Mo3WAu8 (Imm2)

Mo3WAu8 was derived from MoPd2 (Cmcm) by replacing Pd by Au, then replacing 25% of the Mo by W in an ordered pattern.

r2SCAN: meta-GGA DFT (VASP), gave the structure
PBEsol: plane-wave DFT (Quantum ESPRESSO), relaxed for itself
MACE-MPA-0: machine-learned potential, relaxed for itself

Computing times, on virtual CPUs of a shared Intel Xeon server
Method | k-points | One run
r2SCAN (VASP) | 7×7×7 | not given
r2SCAN (GPAW) | 7×7×7 | 9.4 min on 8 CPUs
PBEsol (Quantum ESPRESSO) | 7×7×7 | not given
MACE-MPA-0 | n/a | under 1 s on 1 CPU
One run is the wall time to compute the 12-atom cell from scratch, at fixed geometry with those k-points, plus any analysis of its bands, orbitals and charges, which differs between methods.

The density of states is a broadened average over interpolated bands, and can be 20% or more from the value at the Fermi level itself.

Orthorhombic, Imm2 (No. 44), with a = 8.524 Å, b = 9.405 Å, c = 5.010 Å
W 2a (0, 0, 0.139)
Mo 2b (0, 1/2, 0.135), 4d (0, 0.251, 0.863)
Au 4c (0.163, 0, 0.661), 4c (0.335, 0, 0.158), 8e (0.164, 0.249, 0.340)

Formation energy (eV/atom): r2SCAN gives 0.334, PBEsol gives 0.276, MACE-MPA-0 gives 0.291
Volume per atom (Å³): r2SCAN gives 16.73, PBEsol gives 16.27, MACE-MPA-0 gives 16.83
Density of states within 0.4 eV of E_F (states/eV per atom): r2SCAN gives 0.76, PBEsol gives 0.80

It has no band gap in r2SCAN, and the states at the Fermi level are mainly Mo d and Au d.

At 0 K, MACE-MPA-0 finds it unstable, with imaginary vibration at the zone centre (down to 29i cm⁻¹). In r2SCAN it is unstable against its elements.